Relaxed structures: CuGaTe2

In CuGaTe2, one Cu atom in 10 was replaced by Zn, Ag or Cd. All runs used one cell of 40 atoms, in which the atoms and the lattice relaxed.

CuGaTe2 (I-42d), relaxed in r2SCAN+SOC (our DFT code):
{"group": "I-42d", "cell": {"a": 6.032, "c": 12.028}, "sites": [["Cu", "4a", 0, 0, 0], ["Ga", "4b", 0, 0, 0.5], ["Te", "8d", 0.2388, 0.25, 0.125]]}

Zn substituting for Cu in CuGaTe2 (I-42d), 1 in 10, relaxed in r2SCAN (our DFT code):
{"group": "I-4", "cell": {"a": 13.543, "c": 12.105}, "sites": [["Cu", "2c", 0, 0.5, 0.25], ["Cu", "8g", 0.0987, 0.7986, 0.7503], ["Cu", "8g", 0.0995, 0.3001, 0.0006], ["Ga", "2a", 0, 0, 0], ["Ga", "2d", 0, 0.5, 0.75], ["Ga", "8g", 0.1008, 0.3027, 0.5031], ["Ga", "8g", 0.1034, 0.7997, 0.2474], ["Te", "8g", 0.0448, 0.6475, 0.1254], ["Te", "8g", 0.0472, 0.1556, 0.8758], ["Te", "8g", 0.0531, 0.1495, 0.3715], ["Te", "8g", 0.0558, 0.6516, 0.6251], ["Te", "8g", 0.2438, 0.2472, 0.1255], ["Zn", "2b", 0, 0, 0.5]]}

Zn substituting for Cu in CuGaTe2 (I-42d), 1 in 10, relaxed in PBEsol (our DFT code):
{"group": "I-4", "cell": {"a": 13.438, "c": 12.035}, "sites": [["Cu", "2c", 0, 0.5, 0.25], ["Cu", "8g", 0.0987, 0.7987, 0.7502], ["Cu", "8g", 0.0995, 0.3001, 0.0006], ["Ga", "2a", 0, 0, 0], ["Ga", "2d", 0, 0.5, 0.75], ["Ga", "8g", 0.1007, 0.3028, 0.5032], ["Ga", "8g", 0.1035, 0.7996, 0.2474], ["Te", "8g", 0.0435, 0.6468, 0.1255], ["Te", "8g", 0.0466, 0.1569, 0.8758], ["Te", "8g", 0.0539, 0.1489, 0.3711], ["Te", "8g", 0.0572, 0.6522, 0.6251], ["Te", "8g", 0.2425, 0.2464, 0.1254], ["Zn", "2b", 0, 0, 0.5]]}

Zn substituting for Cu in CuGaTe2 (I-42d), 1 in 10, relaxed in r2SCAN+SOC (our DFT code):
{"group": "I-4", "cell": {"a": 13.548, "c": 12.111}, "sites": [["Cu", "2c", 0, 0.5, 0.25], ["Cu", "8g", 0.0988, 0.7987, 0.7503], ["Cu", "8g", 0.0995, 0.3001, 0.0005], ["Ga", "2a", 0, 0, 0], ["Ga", "2d", 0, 0.5, 0.75], ["Ga", "8g", 0.1008, 0.3027, 0.5032], ["Ga", "8g", 0.1034, 0.7997, 0.2473], ["Te", "8g", 0.0448, 0.6473, 0.1253], ["Te", "8g", 0.047, 0.1556, 0.8759], ["Te", "8g", 0.0533, 0.1495, 0.3717], ["Te", "8g", 0.0558, 0.6518, 0.625], ["Te", "8g", 0.2438, 0.247, 0.1254], ["Zn", "2b", 0, 0, 0.5]]}

Zn substituting for Cu in CuGaTe2 (I-42d), 1 in 10, relaxed in HSE06 (VASP):
{"group": "I-4", "cell": {"a": 13.593, "c": 12.122}, "sites": [["Cu", "2c", 0, 0.5, 0.25], ["Cu", "8g", 0.0987, 0.7987, 0.7502], ["Cu", "8g", 0.0995, 0.3001, 0.0006], ["Ga", "2a", 0, 0, 0], ["Ga", "2d", 0, 0.5, 0.75], ["Ga", "8g", 0.1008, 0.3027, 0.5032], ["Ga", "8g", 0.1032, 0.7998, 0.2473], ["Te", "8g", 0.0464, 0.6483, 0.1255], ["Te", "8g", 0.0479, 0.1539, 0.8758], ["Te", "8g", 0.0522, 0.1507, 0.3719], ["Te", "8g", 0.0542, 0.6508, 0.6252], ["Te", "8g", 0.2454, 0.248, 0.1257], ["Zn", "2b", 0, 0, 0.5]]}

Ag substituting for Cu in CuGaTe2 (I-42d), 1 in 10, relaxed in r2SCAN (our DFT code):
{"group": "I-4", "cell": {"a": 13.544, "c": 12.056}, "sites": [["Ag", "2b", 0, 0, 0.5], ["Cu", "2c", 0, 0.5, 0.25], ["Cu", "8g", 0.1005, 0.7972, 0.754], ["Cu", "8g", 0.1012, 0.2994, 0.9993], ["Ga", "2a", 0, 0, 0], ["Ga", "2d", 0, 0.5, 0.75], ["Ga", "8g", 0.0985, 0.3024, 0.4997], ["Ga", "8g", 0.1008, 0.7982, 0.2478], ["Te", "8g", 0.0438, 0.6473, 0.1236], ["Te", "8g", 0.0482, 0.154, 0.8752], ["Te", "8g", 0.0552, 0.6522, 0.6259], ["Te", "8g", 0.0554, 0.1543, 0.3667], ["Te", "8g", 0.2477, 0.2486, 0.1229]]}

Ag substituting for Cu in CuGaTe2 (I-42d), 1 in 10, relaxed in PBEsol (our DFT code):
{"group": "I-4", "cell": {"a": 13.431, "c": 11.992}, "sites": [["Ag", "2b", 0, 0, 0.5], ["Cu", "2c", 0, 0.5, 0.25], ["Cu", "8g", 0.1006, 0.7971, 0.754], ["Cu", "8g", 0.1011, 0.2995, 0.9994], ["Ga", "2a", 0, 0, 0], ["Ga", "2d", 0, 0.5, 0.75], ["Ga", "8g", 0.0984, 0.3023, 0.4996], ["Ga", "8g", 0.1009, 0.7984, 0.2477], ["Te", "8g", 0.0425, 0.6466, 0.1237], ["Te", "8g", 0.0475, 0.1555, 0.8753], ["Te", "8g", 0.056, 0.1526, 0.3667], ["Te", "8g", 0.0566, 0.6528, 0.6259], ["Te", "8g", 0.2464, 0.248, 0.1228]]}

Ag substituting for Cu in CuGaTe2 (I-42d), 1 in 10, relaxed in r2SCAN+SOC (our DFT code):
{"group": "I-4", "cell": {"a": 13.548, "c": 12.063}, "sites": [["Ag", "2b", 0, 0, 0.5], ["Cu", "2c", 0, 0.5, 0.25], ["Cu", "8g", 0.1005, 0.7972, 0.754], ["Cu", "8g", 0.1011, 0.2994, 0.9993], ["Ga", "2a", 0, 0, 0], ["Ga", "2d", 0, 0.5, 0.75], ["Ga", "8g", 0.0985, 0.3024, 0.4997], ["Ga", "8g", 0.1008, 0.7982, 0.2478], ["Te", "8g", 0.0437, 0.6472, 0.1236], ["Te", "8g", 0.0482, 0.1541, 0.8752], ["Te", "8g", 0.0553, 0.6522, 0.6259], ["Te", "8g", 0.0554, 0.1542, 0.3667], ["Te", "8g", 0.2477, 0.2486, 0.1229]]}

Ag substituting for Cu in CuGaTe2 (I-42d), 1 in 10, relaxed in HSE06 (VASP):
{"group": "I-4", "cell": {"a": 13.6, "c": 12.058}, "sites": [["Ag", "2b", 0, 0, 0.5], ["Cu", "2c", 0, 0.5, 0.25], ["Cu", "8g", 0.1003, 0.7975, 0.7536], ["Cu", "8g", 0.1011, 0.2993, 0.9994], ["Ga", "2a", 0, 0, 0], ["Ga", "2d", 0, 0.5, 0.75], ["Ga", "8g", 0.0987, 0.3023, 0.4998], ["Ga", "8g", 0.1006, 0.7984, 0.2481], ["Te", "8g", 0.0455, 0.6482, 0.1237], ["Te", "8g", 0.049, 0.1523, 0.8751], ["Te", "8g", 0.0535, 0.6513, 0.6259], ["Te", "8g", 0.0545, 0.1552, 0.3674], ["Te", "8g", 0.2491, 0.2493, 0.1234]]}

Cd substituting for Cu in CuGaTe2 (I-42d), 1 in 10, relaxed in r2SCAN (our DFT code):
{"group": "I-4", "cell": {"a": 13.596, "c": 12.138}, "sites": [["Cd", "2b", 0, 0, 0.5], ["Cu", "2c", 0, 0.5, 0.25], ["Cu", "8g", 0.0992, 0.7962, 0.7537], ["Cu", "8g", 0.1006, 0.2996, 0.9999], ["Ga", "2a", 0, 0, 0], ["Ga", "2d", 0, 0.5, 0.75], ["Ga", "8g", 0.0994, 0.3049, 0.5027], ["Ga", "8g", 0.1041, 0.798, 0.2453], ["Te", "8g", 0.0433, 0.6464, 0.1239], ["Te", "8g", 0.0471, 0.155, 0.8762], ["Te", "8g", 0.0561, 0.6522, 0.6256], ["Te", "8g", 0.0564, 0.1577, 0.3644], ["Te", "8g", 0.2461, 0.2472, 0.1232]]}

Cd substituting for Cu in CuGaTe2 (I-42d), 1 in 10, relaxed in PBEsol (our DFT code):
{"group": "I-4", "cell": {"a": 13.486, "c": 12.068}, "sites": [["Cd", "2b", 0, 0, 0.5], ["Cu", "2c", 0, 0.5, 0.25], ["Cu", "8g", 0.0992, 0.7962, 0.7537], ["Cu", "8g", 0.1006, 0.2996, 0], ["Ga", "2a", 0, 0, 0], ["Ga", "2d", 0, 0.5, 0.75], ["Ga", "8g", 0.0993, 0.3048, 0.5027], ["Ga", "8g", 0.1043, 0.798, 0.2453], ["Te", "8g", 0.042, 0.6457, 0.124], ["Te", "8g", 0.0464, 0.1564, 0.8763], ["Te", "8g", 0.0571, 0.1568, 0.3639], ["Te", "8g", 0.0576, 0.6527, 0.6256], ["Te", "8g", 0.2448, 0.2466, 0.1232]]}

Cd substituting for Cu in CuGaTe2 (I-42d), 1 in 10, relaxed in r2SCAN+SOC (our DFT code):
{"group": "I-4", "cell": {"a": 13.6, "c": 12.145}, "sites": [["Cd", "2b", 0, 0, 0.5], ["Cu", "2c", 0, 0.5, 0.25], ["Cu", "8g", 0.0992, 0.7962, 0.7538], ["Cu", "8g", 0.1006, 0.2996, 0.9998], ["Ga", "2a", 0, 0, 0], ["Ga", "2d", 0, 0.5, 0.75], ["Ga", "8g", 0.0994, 0.3048, 0.5027], ["Ga", "8g", 0.1041, 0.798, 0.2453], ["Te", "8g", 0.0432, 0.6465, 0.1239], ["Te", "8g", 0.0472, 0.1552, 0.8761], ["Te", "8g", 0.0563, 0.1575, 0.3643], ["Te", "8g", 0.0563, 0.652, 0.6257], ["Te", "8g", 0.2459, 0.2474, 0.1233]]}

Cd substituting for Cu in CuGaTe2 (I-42d), 1 in 10, relaxed in HSE06 (VASP):
{"group": "I-4", "cell": {"a": 13.645, "c": 12.148}, "sites": [["Cd", "2b", 0, 0, 0.5], ["Cu", "2c", 0, 0.5, 0.25], ["Cu", "8g", 0.099, 0.7965, 0.7533], ["Cu", "8g", 0.1006, 0.2995, 0.9999], ["Ga", "2a", 0, 0, 0], ["Ga", "2d", 0, 0.5, 0.75], ["Ga", "8g", 0.0997, 0.3048, 0.5029], ["Ga", "8g", 0.1039, 0.7982, 0.2455], ["Te", "8g", 0.045, 0.6472, 0.124], ["Te", "8g", 0.0478, 0.1533, 0.876], ["Te", "8g", 0.0544, 0.6513, 0.6256], ["Te", "8g", 0.0554, 0.1584, 0.3653], ["Te", "8g", 0.2475, 0.248, 0.1238]]}
